Relaxed structures: V2WRh

Films of V2WRh with (110) faces were cut to different thicknesses. Each has the bulk's composition, and bare surfaces. The in-plane lattice was held at the bulk's, and all atoms relaxed.

V2WRh (P4/mmm), relaxed in PBEsol:
{"group": "P4/mmm", "cell": {"a": 3.027, "c": 6.018}, "sites": [["Rh", "1d", 0.5, 0.5, 0.5], ["V", "2g", 0, 0, 0.2423], ["W", "1c", 0.5, 0.5, 0]]}

The (110) surface of V2WRh (P4/mmm), 4.3 Å film, relaxed in r2SCAN:
8
Lattice="6.0573 0 0 0 4.3023 0 0 0 15.1407" pbc="T T F"
W 0 0 6.581
Rh 3.029 0 6.634
V 1.463 2.151 6.576
V 4.595 2.151 6.576
Rh 3.029 2.151 8.507
V 1.463 0 8.565
V 4.595 0 8.565
W 0 2.151 8.559

The (110) surface of V2WRh (P4/mmm), 4.3 Å film, relaxed in PBEsol:
8
Lattice="6.0185 0 0 0 4.2803 0 0 0 15.1407" pbc="T T F"
W 0 0 6.572
Rh 3.009 0 6.635
V 1.451 2.14 6.582
V 4.568 2.14 6.582
Rh 3.009 2.14 8.506
V 1.451 0 8.559
V 4.568 0 8.559
W 0 2.14 8.569

The (110) surface of V2WRh (P4/mmm), 6.4 Å film, relaxed in r2SCAN:
12
Lattice="6.0573 0 0 0 4.3023 0 0 0 17.2815" pbc="T T F"
W 0 0 6.548
V 1.458 2.151 6.515
V 4.599 2.151 6.515
Rh 3.029 0 6.664
V 1.474 0 8.641
V 4.584 0 8.641
W 0 2.151 8.641
Rh 3.029 2.151 8.641
Rh 3.029 0 10.618
W 0 0 10.733
V 1.458 2.151 10.766
V 4.599 2.151 10.766

The (110) surface of V2WRh (P4/mmm), 6.4 Å film, relaxed in PBEsol:
12
Lattice="6.0185 0 0 0 4.2803 0 0 0 17.2815" pbc="T T F"
W 0 0 6.543
V 1.445 2.14 6.53
V 4.574 2.14 6.53
Rh 3.009 0 6.681
V 1.457 0 8.641
V 4.562 0 8.641
W 0 2.14 8.641
Rh 3.009 2.14 8.641
Rh 3.009 0 10.6
W 0 0 10.738
V 1.445 2.14 10.752
V 4.574 2.14 10.752

The (110) surface of V2WRh (P4/mmm), 8.6 Å film, relaxed in r2SCAN:
16
Lattice="6.0573 0 0 0 4.3023 0 0 0 19.4222" pbc="T T F"
W 0 0 6.53
V 1.46 2.151 6.523
V 4.598 2.151 6.523
Rh 3.029 0 6.681
V 1.474 0 8.578
V 4.584 0 8.578
W 0 2.151 8.623
Rh 3.029 2.151 8.716
Rh 3.029 0 10.706
W 0 0 10.8
V 1.474 2.151 10.844
V 4.584 2.151 10.844
Rh 3.029 2.151 12.741
V 1.46 0 12.899
V 4.598 0 12.899
W 0 2.151 12.892

The (110) surface of V2WRh (P4/mmm), 8.6 Å film, relaxed in PBEsol:
16
Lattice="6.0185 0 0 0 4.2803 0 0 0 19.4222" pbc="T T F"
W 0 0 6.529
V 1.449 2.14 6.545
V 4.569 2.14 6.545
Rh 3.009 0 6.695
V 1.459 0 8.591
V 4.559 0 8.591
W 0 2.14 8.63
Rh 3.009 2.14 8.72
Rh 3.009 0 10.702
W 0 0 10.792
V 1.459 2.14 10.831
V 4.559 2.14 10.831
Rh 3.009 2.14 12.727
V 1.449 0 12.877
V 4.569 0 12.877
W 0 2.14 12.893
